Crystal record: Sn5S3Se2 (Imm2)

Sn5S3Se2 was built from Pb5S3Se2 (Cm; itself made from PbS by substitution) by replacing Pb by Sn.

Structure relaxed by PBE in the program VASP. Relaxed separately: the machine-learned potential MACE-MPA-0.

Computing times, on virtual CPUs of a shared server
Method | k-points | One run
PBE (VASP) | 7×7×7 | 4.3 min on 6 CPUs
HSE06 (VASP) | 4×4×4 | 18 min on 16 CPUs
MACE-MPA-0 | n/a | under 1 s on 1 CPU
One run is the wall time to compute the 10-atom cell from scratch, at fixed geometry with those k-points, plus any analysis of its bands, orbitals and charges, which differs between methods.

The formation energy's elemental references include the S8 molecule. A review of the runs doubts the band gap from PBE (VASP), as the k-points may have missed a band edge, or a crossing of bands.

{"space_group": "Imm2 (No. 44)", "abc_angstrom": [4.197, 20.984, 5.997], "angles": [90, 90, 90], "sites": [["S", "4d", 0, 0.0971, 0.5026], ["S", "2b", 0, 0.5, 0.4858], ["Se", "4d", 0, 0.2991, 0.4858], ["Sn", "4d", 0, 0.0963, 0.9542], ["Sn", "4d", 0, 0.3033, 0.9715], ["Sn", "2b", 0.5, 0, 0.464]]}

Band gap (eV): PBE gives 0.38
Formation energy (eV/atom): PBE gives −0.412, MACE-MPA-0 gives −0.424
Volume per atom (Å³): PBE gives 26.41, MACE-MPA-0 gives 27.55

In PBE the gap is nearly direct.

At 0 K, MACE-MPA-0 finds it unstable, with imaginary vibration at the zone centre (down to 33i cm⁻¹).